Relaxed structures: SrZrP2O8

In SrZrP2O8, one Zr atom in 4 was replaced by Y or Hf. All runs used one cell of 48 atoms, in which the atoms and the lattice relaxed.

SrZrP2O8 (P-1), relaxed in r2SCAN (our DFT code):
{"group": "P-1", "cell": {"a": 5.143, "b": 7.754, "c": 7.91, "alpha": 92.6, "beta": 95.96, "gamma": 90.35}, "sites": [["O", "2i", 0.0619, 0.686, 0.7283], ["O", "2i", 0.0879, 0.2574, 0.7091], ["O", "2i", 0.1921, 0.4176, 0.9663], ["O", "2i", 0.2388, 0.0873, 0.9609], ["O", "2i", 0.2695, 0.5801, 0.4733], ["O", "2i", 0.3105, 0.8969, 0.5776], ["O", "2i", 0.4301, 0.7266, 0.168], ["O", "2i", 0.4517, 0.3335, 0.2594], ["P", "2i", 0.2847, 0.2493, 0.8719], ["P", "2i", 0.2996, 0.7098, 0.6251], ["Sr", "2i", 0.1986, 0.024, 0.2703], ["Zr", "2i", 0.1614, 0.5267, 0.2225]]}

SrZrP2O8 (P-1), relaxed in vdW-DF3-opt2 (Quantum ESPRESSO):
{"group": "P-1", "cell": {"a": 5.161, "b": 7.731, "c": 7.869, "alpha": 92.84, "beta": 95.89, "gamma": 90.25}, "sites": [["O", "2i", 0.0608, 0.6901, 0.7326], ["O", "2i", 0.0893, 0.2569, 0.7032], ["O", "2i", 0.1922, 0.4188, 0.9641], ["O", "2i", 0.2378, 0.0833, 0.9578], ["O", "2i", 0.2685, 0.5759, 0.4758], ["O", "2i", 0.3125, 0.8992, 0.5767], ["O", "2i", 0.4257, 0.7286, 0.17], ["O", "2i", 0.4503, 0.3319, 0.2549], ["P", "2i", 0.2863, 0.2474, 0.8688], ["P", "2i", 0.3002, 0.7109, 0.6273], ["Sr", "2i", 0.1986, 0.0237, 0.2707], ["Zr", "2i", 0.1593, 0.5264, 0.2228]]}

SrZrP2O8 (P-1), relaxed in r2SCAN+rVV10 (our DFT code):
{"group": "P-1", "cell": {"a": 5.13, "b": 7.712, "c": 7.819, "alpha": 93.01, "beta": 95.71, "gamma": 90.26}, "sites": [["O", "2i", 0.0635, 0.6894, 0.7339], ["O", "2i", 0.0916, 0.2572, 0.7027], ["O", "2i", 0.193, 0.4175, 0.9641], ["O", "2i", 0.2376, 0.0848, 0.9563], ["O", "2i", 0.2684, 0.5767, 0.4765], ["O", "2i", 0.3114, 0.8977, 0.5772], ["O", "2i", 0.4265, 0.7282, 0.1701], ["O", "2i", 0.4496, 0.3313, 0.2564], ["P", "2i", 0.2862, 0.2478, 0.8679], ["P", "2i", 0.3007, 0.7108, 0.6279], ["Sr", "2i", 0.1973, 0.0241, 0.2707], ["Zr", "2i", 0.1592, 0.5264, 0.2231]]}

Y substituting for Zr in SrZrP2O8 (P-1), 1 in 4, spin-polarized, relaxed in r2SCAN (our DFT code):
48
Lattice="-4.3593 0.2841 -7.9548 5.1735 7.7781 0.0276 5.2054 -7.7392 -0.0171" pbc="T T T"
O -0.276 -2.947 -7.761
O -0.675 -0.379 -7.811
O 4.898 -0.347 -7.678
O -0.211 4.815 -7.649
P -0.817 -1.693 -7.034
P 4.515 -1.6 -6.943
O 3.035 -1.692 -6.584
O 2.895 5.888 -6.589
Y 1.581 -3.425 -6.254
Zr 1.471 4.301 -6.141
O 3.053 -5.068 -5.916
O 0.15 -1.544 -5.846
Sr 6.9 0.441 -5.828
O 3.01 2.885 -5.827
O 5.417 -1.734 -5.673
O 0.334 2.639 -5.682
O 5.493 2.572 -5.723
Sr 1.761 0.452 -5.648
P -1.01 2.373 -4.933
P 4.197 2.481 -4.915
O -1.054 0.911 -4.528
O 3.982 1.032 -4.479
O 1.836 4.66 -4.164
O 1.738 -3.013 -4.138
O 4.132 -4.386 -3.768
O 4.254 3.458 -3.731
O 7.093 -0.661 -3.34
O 1.899 -0.626 -3.271
P 7.031 -2.138 -2.982
P 1.82 -2.107 -2.934
O 0.643 2.009 -2.352
Sr 4.398 -0.099 -2.264
O 5.711 -2.387 -2.197
Sr -0.85 -0.133 -2.173
O 5.838 2.067 -2.198
O 3.05 -2.499 -2.09
O 0.539 -2.342 -2.075
O 3.017 5.247 -2.048
Zr 4.497 -4.043 -1.796
Zr 4.521 3.762 -1.733
O 3.061 2.197 -1.434
O 8.233 2.19 -1.302
P 1.574 1.962 -1.108
P 6.744 1.977 -0.932
O 6.187 -4.536 -0.392
O 1.366 0.659 -0.371
O 6.48 0.699 -0.194
O 6.187 3.256 -0.205

Y substituting for Zr in SrZrP2O8 (P-1), 1 in 4, spin-polarized, relaxed in PBEsol (our DFT code):
48
Lattice="-4.3483 0.2545 -7.9819 5.1665 7.7363 0.0518 5.2171 -7.7099 -0.0584" pbc="T T T"
O -0.577 -0.382 -7.889
O 4.774 -0.388 -7.856
O -0.231 -2.96 -7.826
O -0.2 4.741 -7.656
P -0.744 -1.671 -7.1
P 4.519 -1.628 -7.025
O 3.064 -1.754 -6.566
O 2.939 5.865 -6.631
Y 1.551 -3.451 -6.279
Zr 1.537 4.311 -6.196
O 3.095 -5.035 -5.961
O 0.183 -1.61 -5.863
O 3.067 2.922 -5.869
O 5.517 -1.645 -5.814
Sr 7.063 0.418 -5.814
Sr 1.697 0.404 -5.671
O 5.531 2.458 -5.674
O 0.387 2.655 -5.711
P -0.953 2.395 -4.948
P 4.19 2.422 -4.914
O -0.981 0.913 -4.561
O 3.867 0.984 -4.495
O 1.746 -3.09 -4.163
O 1.823 4.639 -4.205
O 4.199 -4.344 -3.812
O 4.258 3.376 -3.699
O 7.219 -0.668 -3.391
O 1.84 -0.664 -3.307
P 1.794 -2.159 -2.972
P 7.051 -2.145 -3.039
O 5.695 -2.34 -2.283
Sr 4.244 -0.133 -2.282
O 0.59 1.982 -2.303
Sr -0.821 -0.156 -2.249
O 3.04 -2.504 -2.113
O 5.763 1.939 -2.124
O 5.673 5.346 -2.059
O 2.986 5.134 -2.034
Zr 4.512 -4.012 -1.82
Zr 4.486 3.683 -1.702
O 3.051 -5.542 -1.421
O 3.021 2.145 -1.408
P 1.525 1.944 -1.051
P 6.755 1.952 -0.91
O 6.187 -4.478 -0.412
O 1.298 0.659 -0.285
O 6.189 3.254 -0.217
O 6.595 0.696 -0.09

Y substituting for Zr in SrZrP2O8 (P-1), 1 in 4, spin-polarized, relaxed in r2SCAN+rVV10 (our DFT code):
48
Lattice="-4.3682 0.3112 -7.8618 5.1643 7.7426 0.0103 5.1872 -7.698 0.0268" pbc="T T T"
O -0.298 -2.903 -7.621
O -0.686 -0.328 -7.648
O -0.234 4.821 -7.55
O 4.87 -0.297 -7.52
P -0.846 -1.654 -6.892
P 4.471 -1.553 -6.799
O 2.985 -1.642 -6.469
O 2.849 5.89 -6.497
Y 1.551 -3.382 -6.146
Zr 1.436 4.299 -6.069
O 3.015 -5.031 -5.841
O 2.973 2.874 -5.787
O 0.105 -1.523 -5.688
Sr 6.85 0.463 -5.729
O 0.312 2.62 -5.662
O 5.456 2.57 -5.702
Sr 1.731 0.477 -5.575
O 5.355 -1.705 -5.519
P -1.029 2.374 -4.904
P 4.169 2.484 -4.882
O -1.082 0.922 -4.472
O 3.964 1.044 -4.421
O 1.809 4.618 -4.092
O 1.722 -3.029 -4.026
O 4.116 -4.316 -3.716
O 4.236 3.488 -3.72
O 7.073 -0.637 -3.28
O 1.898 -0.609 -3.234
P 1.816 -2.079 -2.857
P 7.008 -2.105 -2.892
O 0.664 2.01 -2.382
Sr 4.393 -0.083 -2.21
O 5.85 2.078 -2.232
O 5.695 -2.334 -2.091
Sr -0.848 -0.122 -2.141
O 3.049 -2.452 -2.01
O 0.538 -2.289 -1.988
O 3.02 5.25 -2.008
Zr 4.493 -4.007 -1.746
Zr 4.523 3.76 -1.726
O 3.078 2.181 -1.434
O 3.067 -5.565 -1.297
P 1.586 1.948 -1.132
P 6.734 1.967 -0.953
O 6.18 -4.51 -0.368
O 1.366 0.638 -0.407
O 6.447 0.68 -0.235
O 6.172 3.242 -0.222

Y substituting for Zr in SrZrP2O8 (P-1), 1 in 4, spin-polarized, relaxed in HSE06 (our DFT code):
48
Lattice="-4.3291 0.2399 -8.0266 5.1672 7.8182 0.0563 5.2024 -7.7811 -0.0797" pbc="T T T"
O -0.638 -0.494 -7.987
O -0.286 -3.061 -7.867
O 4.926 -0.42 -7.817
O -0.193 4.793 -7.729
P -0.829 -1.815 -7.18
P 4.532 -1.669 -7.09
O 3.057 -1.752 -6.727
O 2.892 5.878 -6.701
Y 1.64 -3.492 -6.34
Zr 1.466 4.276 -6.182
O 0.171 -1.511 -6.067
O 3.056 -5.162 -5.961
Sr 6.854 0.421 -5.96
O 5.428 -1.802 -5.818
O 5.497 2.598 -5.755
O 3.014 2.89 -5.83
Sr 1.812 0.426 -5.677
O 0.336 2.648 -5.675
P -0.996 2.331 -4.923
P 4.212 2.484 -4.94
O -0.991 0.865 -4.547
O 4.021 1.019 -4.549
O 1.766 -2.954 -4.273
O 1.875 4.722 -4.238
O 4.111 -4.499 -3.807
O 4.267 3.416 -3.73
O 7.028 -0.681 -3.399
O 1.924 -0.64 -3.282
P 7.035 -2.168 -3.083
P 1.847 -2.137 -3.015
Sr 4.472 -0.122 -2.394
O 5.729 -2.479 -2.302
O 0.642 2.029 -2.305
O 3.076 -2.545 -2.175
O 0.57 -2.413 -2.165
Sr -0.778 -0.144 -2.171
O 5.815 2.065 -2.14
O 3.043 5.277 -2.11
Zr 4.493 -4.1 -1.856
Zr 4.512 3.768 -1.737
O 3.046 2.252 -1.402
O 8.209 2.21 -1.281
P 1.568 1.988 -1.057
P 6.731 1.999 -0.883
O 6.162 -4.552 -0.415
O 1.368 0.702 -0.314
O 6.17 3.281 -0.169
O 6.474 0.741 -0.118
